Relaxed structures: Mn5Fe

In Mn5Fe, every Fe atom was replaced by Ni, Cu, Ru or Os. Each began in the structure of Mn5Fe, and the atoms and the lattice relaxed within its symmetry.

Mn5Fe (Cmmm), spin-polarized, relaxed in OFR2 (VASP) (doubtful):
{"group": "Cmmm", "cell": {"a": 3.557, "b": 10.697, "c": 3.487}, "sites": [["Fe", "2c", 0, 0.5, 0.5], ["Mn", "2a", 0, 0, 0], ["Mn", "4i", 0, 0.3351, 0], ["Mn", "4j", 0, 0.162, 0.5]]}

Mn5Cu (Cmmm), spin-polarized, relaxed in PBEsol (our DFT code) (doubtful):
{"group": "Cmmm", "cell": {"a": 3.534, "b": 10.581, "c": 3.474}, "sites": [["Cu", "2c", 0, 0.5, 0.5], ["Mn", "2a", 0, 0, 0], ["Mn", "4i", 0, 0.3321, 0], ["Mn", "4j", 0, 0.1664, 0.5]]}

Mn5Ru (Cmmm), spin-polarized, relaxed in r2SCAN (our DFT code) (doubtful):
{"group": "Cmmm", "cell": {"a": 3.899, "b": 10.653, "c": 3.908}, "sites": [["Mn", "2a", 0, 0, 0], ["Mn", "4i", 0, 0.3353, 0], ["Mn", "4j", 0, 0.1664, 0.5], ["Ru", "2c", 0, 0.5, 0.5]]}

Mn5Os (Cmmm), spin-polarized, relaxed in r2SCAN (our DFT code) (doubtful):
{"group": "Cmmm", "cell": {"a": 3.884, "b": 10.642, "c": 3.892}, "sites": [["Mn", "2a", 0, 0, 0], ["Mn", "4i", 0, 0.3356, 0], ["Mn", "4j", 0, 0.1666, 0.5], ["Os", "2c", 0, 0.5, 0.5]]}
